Relaxed structures: ZnIn2S4

The amount of Sb in ZnIn2S4 was varied, by putting it in place of one S atom (next to 3 In) in cells of 28 and 7 atoms. In each cell the atoms and the lattice relaxed.

ZnIn2S4 (R3m), relaxed in LDA (CP2K):
{"group": "R3m", "cell": {"a": 3.835, "c": 36.033}, "sites": [["In", "3a", 0, 0, 0.1619], ["In", "3a", 0, 0, 0.9378], ["S", "3a", 0, 0, 0.0428], ["S", "3a", 0, 0, 0.3011], ["S", "3a", 0, 0, 0.4602], ["S", "3a", 0, 0, 0.8701], ["Zn", "3a", 0, 0, 0.3915]]}

Sb substituting for S (next to 3 In) in ZnIn2S4 (R3m), 6.25% Sb, spin-polarized, relaxed in r2SCAN+D3(BJ) (VASP):
{"group": "R3m", "cell": {"a": 7.699, "c": 37.693}, "sites": [["In", "3a", 0, 0, 0.1609], ["In", "3a", 0, 0, 0.9365], ["In", "9b", 0.0358, 0.5179, 0.9332], ["In", "9b", 0.1699, 0.3398, 0.496], ["S", "3a", 0, 0, 0.0418], ["S", "3a", 0, 0, 0.4639], ["S", "3a", 0, 0, 0.8697], ["S", "9b", 0.0015, 0.5008, 0.8675], ["S", "9b", 0.002, 0.501, 0.4599], ["S", "9b", 0.0073, 0.5036, 0.0465], ["S", "9b", 0.0103, 0.5051, 0.292], ["Sb", "3a", 0, 0, 0.322], ["Zn", "3a", 0, 0, 0.4031], ["Zn", "9b", 0.17, 0.34, 0.7261]]}

Sb substituting for S (next to 3 In) in ZnIn2S4 (R3m), 6.25% Sb, spin-polarized, relaxed in rev-vdW-DF2 (VASP):
{"group": "R3m", "cell": {"a": 7.757, "c": 37.985}, "sites": [["In", "3a", 0, 0, 0.1608], ["In", "3a", 0, 0, 0.9368], ["In", "9b", 0.0378, 0.5189, 0.9332], ["In", "9b", 0.1702, 0.3404, 0.4962], ["S", "3a", 0, 0, 0.0408], ["S", "3a", 0, 0, 0.4642], ["S", "3a", 0, 0, 0.8696], ["S", "9b", 0.0019, 0.501, 0.8673], ["S", "9b", 0.0024, 0.5012, 0.4596], ["S", "9b", 0.0089, 0.5045, 0.0459], ["S", "9b", 0.0107, 0.5053, 0.2924], ["Sb", "3a", 0, 0, 0.3233], ["Zn", "3a", 0, 0, 0.4038], ["Zn", "9b", 0.1708, 0.3417, 0.7261]]}

Sb substituting for S (next to 3 In) in ZnIn2S4 (R3m), 6.25% Sb, spin-polarized, relaxed in LDA (CP2K):
{"group": "R3m", "cell": {"a": 7.63, "c": 37.347}, "sites": [["In", "3a", 0, 0, 0.1608], ["In", "3a", 0, 0, 0.9364], ["In", "9b", 0.0359, 0.518, 0.9332], ["In", "9b", 0.1699, 0.3398, 0.4959], ["S", "3a", 0, 0, 0.0412], ["S", "3a", 0, 0, 0.4636], ["S", "3a", 0, 0, 0.8693], ["S", "9b", 0.0019, 0.5009, 0.8671], ["S", "9b", 0.002, 0.501, 0.4593], ["S", "9b", 0.0072, 0.5036, 0.0464], ["S", "9b", 0.0105, 0.5052, 0.293], ["Sb", "3a", 0, 0, 0.3223], ["Zn", "3a", 0, 0, 0.403], ["Zn", "9b", 0.1707, 0.3414, 0.7267]]}

Sb substituting for S (next to 3 In) in ZnIn2S4 (R3m), 25% Sb, spin-polarized, relaxed in r2SCAN+D3(BJ) (VASP):
7
Lattice="1.9238 3.3321 0 3.8475 0 0 -1.9238 -1.1107 -13.0674" pbc="T T T"
Sb 0 0 -12.035
In 3.848 2.221 -10.23
S 3.848 2.221 -7.769
In 0 0 -6.273
S 1.924 1.111 -4.979
Zn 1.924 1.111 -2.516
S 0 0 -1.885

Sb substituting for S (next to 3 In) in ZnIn2S4 (R3m), 25% Sb, spin-polarized, relaxed in rev-vdW-DF2 (VASP):
7
Lattice="1.9337 3.3493 0 3.8675 0 0 -1.9337 -1.1164 -13.1199" pbc="T T T"
Sb 0 0 -12.135
In 3.867 2.233 -10.294
S 3.867 2.233 -7.794
In 0 0 -6.304
S 1.934 1.116 -4.979
Zn 1.934 1.116 -2.526
S 0 0 -1.838

Sb substituting for S (next to 3 In) in ZnIn2S4 (R3m), 25% Sb, spin-polarized, relaxed in LDA (CP2K):
7
Lattice="1.9028 3.2957 0 3.8056 0 0 -1.9028 -1.0986 -12.8663" pbc="T T T"
Sb 0 0 -11.908
In 3.806 2.197 -10.103
S 3.806 2.197 -7.64
In 0 0 -6.18
S 1.903 1.099 -4.867
Zn 1.903 1.099 -2.479
S 0 0 -1.805
